Crystal record: Fe5Cu3 (I4/mmm)

Fe5Cu3 was modelled from Ni (Fm-3m) by replacing 37.5% of the Ni by Cu in an ordered pattern, then replacing Ni by Fe.

PBE: plane-wave DFT (VASP), gave the structure
MACE-MPA-0: machine-learned potential, relaxed for itself
r2SCAN: meta-GGA DFT (VASP), at the PBE geometry

Computing times, on virtual CPUs of a shared server
Method | k-points | Work | Runs | Total CPU time
PBE (VASP) | 9×9×9 | 4 cells of 8 atoms, relaxed | 18 | 3.5 h
r2SCAN (VASP) | 9×9×9 | 4 cells of 8 atoms, fixed geometry | 4 | 5.7 h
MACE-MPA-0 | n/a | 4 cells of 8 atoms, relaxed, some with phonons and elastic constants | 36 | 0.7 min
This crystal was computed as one of a series. A total includes any relaxation, mostly from another method's geometry, and further runs for band edges, spin states, other properties or references, whose cells and meshes can differ.

The density of states is a broadened average over interpolated bands, and can be 20% or more from the value at the Fermi level itself. Bulk Fe5Cu3 was computed with parallel spins. At its relaxed geometry under PBE, one antiparallel start ends about 245 meV per magnetic atom higher, and no other order was tried.

The crystal is tetragonal (I4/mmm). Its primitive cell in extended XYZ format, in Å:
8
Lattice="0 3.6742 3.5947 3.5947 0 3.5947 3.5947 3.6742 0" pbc="T T T"
Fe 0 0 0
Fe 1.797 0 1.797
Fe 1.797 3.674 1.797
Fe 1.797 1.837 3.595
Fe 3.595 3.674 3.595
Cu 1.797 1.837 0
Cu 3.595 1.837 1.797
Cu 0 1.837 1.797

Formation energy (eV/atom): PBE gives 0.139, MACE-MPA-0 gives 0.136
Spin moment per atom (μB): PBE gives 1.60, r2SCAN gives 1.74
Volume per atom (Å³): PBE gives 11.87, MACE-MPA-0 gives 11.95
Bulk modulus (GPa): MACE-MPA-0 gives 157
Density of states at E_F (states/eV per atom): PBE gives 0.84, r2SCAN gives 0.65

It has no band gap in PBE, and the states at the Fermi level are mainly Fe d.

At 0 K, MACE-MPA-0 finds no imaginary vibration in a supercell of 64 atoms. In PBE it is unstable against its elements.